Relaxed structures: Hg2SeTe

In Hg2SeTe, one Hg atom in 18 (next to 3 Se and 1 Te) was replaced by Al or Au. All runs used one cell of 36 atoms, in which the atoms and the lattice relaxed.

Al substituting for Hg (next to 3 Se and 1 Te) in Hg2SeTe (P3m1), 1 in 18, relaxed in PBEsol (VASP):
{"group": "R3m", "cell": {"a": 13.444, "c": 21.882}, "sites": [["Al", "3a", 0, 0, 0.882], ["Hg", "3a", 0, 0, 0.2168], ["Hg", "3a", 0, 0, 0.5443], ["Hg", "9b", 0.2133, 0.1066, 0.7314], ["Hg", "9b", 0.2216, 0.4431, 0.7218], ["Hg", "9b", 0.2221, 0.1111, 0.3936], ["Hg", "18c", 0.0066, 0.3388, 0.8854], ["Se", "9b", 0.2043, 0.1022, 0.8539], ["Se", "9b", 0.2202, 0.1101, 0.1778], ["Se", "9b", 0.2214, 0.4427, 0.1818], ["Te", "3a", 0, 0, 0.0048], ["Te", "3a", 0, 0, 0.3459], ["Te", "3a", 0, 0, 0.6758], ["Te", "18c", 0.0043, 0.3338, 0.3478]]}

Au substituting for Hg (next to 3 Se and 1 Te) in Hg2SeTe (P3m1), 1 in 18, relaxed in PBEsol (VASP):
{"group": "R3m", "cell": {"a": 13.341, "c": 22.031}, "sites": [["Au", "3a", 0, 0, 0.885], ["Hg", "3a", 0, 0, 0.2191], ["Hg", "3a", 0, 0, 0.5504], ["Hg", "9b", 0.2168, 0.1084, 0.0619], ["Hg", "9b", 0.2209, 0.4418, 0.0593], ["Hg", "9b", 0.2217, 0.1109, 0.73], ["Hg", "18c", 0.0038, 0.3342, 0.5503], ["Se", "9b", 0.2131, 0.1065, 0.8492], ["Se", "9b", 0.2219, 0.4438, 0.8485], ["Se", "9b", 0.222, 0.4441, 0.1801], ["Te", "3a", 0, 0, 0.0072], ["Te", "3a", 0, 0, 0.3468], ["Te", "3a", 0, 0, 0.6789], ["Te", "18c", 0.0007, 0.3357, 0.3457]]}
